Relaxed structures: SnGePb6

Hydrostatic pressure was applied to SnGePb6. The atoms and the lattice relaxed at each pressure.

SnGePb6 (Pmm2), unstable to distortion according to a learned potential, relaxed in r2SCAN (VASP):
{"group": "Pmm2", "cell": {"a": 4.743, "b": 4.757, "c": 13.664}, "sites": [["Ge", "1a", 0, 0, 0.7482], ["Pb", "1a", 0, 0, 0.2558], ["Pb", "1b", 0, 0.5, 0.8578], ["Pb", "1c", 0.5, 0, 0.1222], ["Pb", "1c", 0.5, 0, 0.6383], ["Pb", "1d", 0.5, 0.5, 0.5055], ["Pb", "1d", 0.5, 0.5, 0.9915], ["Sn", "1b", 0, 0.5, 0.3808]]}

SnGePb6 (Pmm2), unstable to distortion according to a learned potential, relaxed in PBEsol (VASP):
{"group": "Pmm2", "cell": {"a": 4.718, "b": 4.732, "c": 13.572}, "sites": [["Ge", "1a", 0, 0, 0.7481], ["Pb", "1a", 0, 0, 0.2557], ["Pb", "1b", 0, 0.5, 0.8575], ["Pb", "1c", 0.5, 0, 0.1221], ["Pb", "1c", 0.5, 0, 0.6386], ["Pb", "1d", 0.5, 0.5, 0.5057], ["Pb", "1d", 0.5, 0.5, 0.9913], ["Sn", "1b", 0, 0.5, 0.3809]]}

SnGePb6 (Pmm2), at 0.5 GPa, relaxed in r2SCAN (VASP):
{"group": "Pmm2", "cell": {"a": 4.718, "b": 4.737, "c": 13.596}, "sites": [["Ge", "1a", 0, 0, 0.7482], ["Pb", "1a", 0, 0, 0.2558], ["Pb", "1b", 0, 0.5, 0.8576], ["Pb", "1c", 0.5, 0, 0.1221], ["Pb", "1c", 0.5, 0, 0.6383], ["Pb", "1d", 0.5, 0.5, 0.5056], ["Pb", "1d", 0.5, 0.5, 0.9915], ["Sn", "1b", 0, 0.5, 0.3808]]}

SnGePb6 (Pmm2), at 0.5 GPa, relaxed in PBEsol (VASP):
{"group": "Pmm2", "cell": {"a": 4.695, "b": 4.71, "c": 13.51}, "sites": [["Ge", "1a", 0, 0, 0.7481], ["Pb", "1a", 0, 0, 0.2557], ["Pb", "1b", 0, 0.5, 0.8575], ["Pb", "1c", 0.5, 0, 0.1221], ["Pb", "1c", 0.5, 0, 0.6386], ["Pb", "1d", 0.5, 0.5, 0.5058], ["Pb", "1d", 0.5, 0.5, 0.9913], ["Sn", "1b", 0, 0.5, 0.3809]]}

SnGePb6 (Pmm2), at 1 GPa, relaxed in r2SCAN (VASP):
{"group": "Pmm2", "cell": {"a": 4.698, "b": 4.715, "c": 13.536}, "sites": [["Ge", "1a", 0, 0, 0.7482], ["Pb", "1a", 0, 0, 0.2557], ["Pb", "1b", 0, 0.5, 0.8576], ["Pb", "1c", 0.5, 0, 0.1221], ["Pb", "1c", 0.5, 0, 0.6384], ["Pb", "1d", 0.5, 0.5, 0.5057], ["Pb", "1d", 0.5, 0.5, 0.9914], ["Sn", "1b", 0, 0.5, 0.3808]]}

SnGePb6 (Pmm2), at 1 GPa, relaxed in PBEsol (VASP):
{"group": "Pmm2", "cell": {"a": 4.674, "b": 4.688, "c": 13.453}, "sites": [["Ge", "1a", 0, 0, 0.7481], ["Pb", "1a", 0, 0, 0.2556], ["Pb", "1b", 0, 0.5, 0.8574], ["Pb", "1c", 0.5, 0, 0.1221], ["Pb", "1c", 0.5, 0, 0.6387], ["Pb", "1d", 0.5, 0.5, 0.5059], ["Pb", "1d", 0.5, 0.5, 0.9912], ["Sn", "1b", 0, 0.5, 0.3809]]}

SnGePb6 (Pmm2), at 1.5 GPa, relaxed in r2SCAN (VASP):
{"group": "Pmm2", "cell": {"a": 4.675, "b": 4.696, "c": 13.483}, "sites": [["Ge", "1a", 0, 0, 0.7482], ["Pb", "1a", 0, 0, 0.2558], ["Pb", "1b", 0, 0.5, 0.8575], ["Pb", "1c", 0.5, 0, 0.1221], ["Pb", "1c", 0.5, 0, 0.6384], ["Pb", "1d", 0.5, 0.5, 0.5058], ["Pb", "1d", 0.5, 0.5, 0.9914], ["Sn", "1b", 0, 0.5, 0.3808]]}

SnGePb6 (Pmm2), at 1.5 GPa, relaxed in PBEsol (VASP):
{"group": "Pmm2", "cell": {"a": 4.653, "b": 4.668, "c": 13.401}, "sites": [["Ge", "1a", 0, 0, 0.7482], ["Pb", "1a", 0, 0, 0.2556], ["Pb", "1b", 0, 0.5, 0.8574], ["Pb", "1c", 0.5, 0, 0.1221], ["Pb", "1c", 0.5, 0, 0.6388], ["Pb", "1d", 0.5, 0.5, 0.506], ["Pb", "1d", 0.5, 0.5, 0.9911], ["Sn", "1b", 0, 0.5, 0.3809]]}
